Relaxed structures: Fe2C

Films of Fe2C with (001) faces were cut to different thicknesses. Each has the bulk's composition, and bare surfaces. The in-plane lattice was held at the bulk's, and all atoms relaxed.

The (001) surface of Fe2C (Pnnm), 4.2 Å film, spin-polarized, relaxed in PBEsol (VASP):
9
Lattice="4.2458 0 0 0 4.6089 0 0 0 15.7931" pbc="T T F"
C 0 0 6.426
Fe 3.301 1.558 6.623
Fe 0.944 3.051 6.623
Fe 1.038 0.702 7.897
C 2.123 2.304 7.897
Fe 3.208 3.907 7.897
Fe 3.301 1.558 9.17
Fe 0.944 3.051 9.17
C 0 0 9.367

The (001) surface of Fe2C (Pnnm), 5.6 Å film, spin-polarized, relaxed in PBEsol (VASP):
12
Lattice="4.2458 0 0 0 4.6089 0 0 0 17.1897" pbc="T T F"
C 0 0 6.453
Fe 3.313 1.567 6.626
Fe 0.932 3.042 6.626
Fe 1.058 0.699 7.886
C 2.123 2.304 7.875
Fe 3.188 3.91 7.886
C 0 0 9.315
Fe 3.181 1.606 9.304
Fe 1.065 3.003 9.304
Fe 1.191 0.737 10.564
Fe 3.055 3.872 10.564
C 2.123 2.304 10.737

The (001) surface of Fe2C (Pnnm), 7.0 Å film, spin-polarized, relaxed in PBEsol (VASP):
15
Lattice="4.2458 0 0 0 4.6089 0 0 0 18.5863" pbc="T T F"
C 0 0 6.427
Fe 3.307 1.557 6.624
Fe 0.939 3.052 6.624
Fe 1.047 0.702 7.872
C 2.123 2.304 7.88
Fe 3.199 3.907 7.872
C 0 0 9.293
Fe 3.167 1.577 9.293
Fe 1.079 3.032 9.293
Fe 1.047 0.702 10.715
C 2.123 2.304 10.707
Fe 3.199 3.907 10.715
Fe 3.307 1.557 11.962
Fe 0.939 3.052 11.962
C 0 0 12.16
